Crystal record: MgZn5P (P4/mmm)

This crystal was built from MgPd5P (P4/mmm) by replacing Pd by Zn.

Method
We optimised the atoms and lattice with plane-wave PBEsol in VASP, keeping the symmetry. For comparison we relaxed it with the machine-learned potential PET-OMat-S.

Computing times, on virtual CPUs of a shared server
Method | k-points | Work | Runs | Total CPU time
PBEsol (VASP) | 10×10×6 | 5 cells of 7 atoms, relaxed | 31 | 33 min
PET-OMat-S | n/a | 5 cells of 7 atoms, relaxed, some with phonons and elastic constants | 90 | 0.5 min
This crystal was computed as one of a series. A total includes any relaxation, mostly from another method's geometry, and further runs for band edges, spin states, other properties or references, whose cells and meshes can differ.

The formation energy's elemental references include orthorhombic P. The density of states is a broadened average over interpolated bands, and can be 20% or more from the value at the Fermi level itself.

Structure
The crystal is tetragonal (P4/mmm). Its primitive cell in POSCAR format:
MgZn5P
1.0
3.8575 0 0
0 3.8575 0
0 0 7.4774
Mg P Zn
1 1 5
Direct
0.5 0.5 0
0 0 0.5
0 0.5 0.2765
0 0.5 0.7235
0.5 0 0.2765
0.5 0 0.7235
0 0 0

Properties
Property | PBEsol | PET-OMat-S
Formation energy (eV/atom) | 0.006 | −0.006
Volume per atom (Å³) | 15.90 | 16.94
Bulk modulus (GPa) | n/a | 60
Density of states at E_F (states/eV per atom) | 0.27 | n/a

It has no band gap in PBEsol, and the states at the Fermi level are mainly Zn p and Zn s.

Stability
At 0 K, PET-OMat-S finds no imaginary vibration in a supercell of 28 atoms.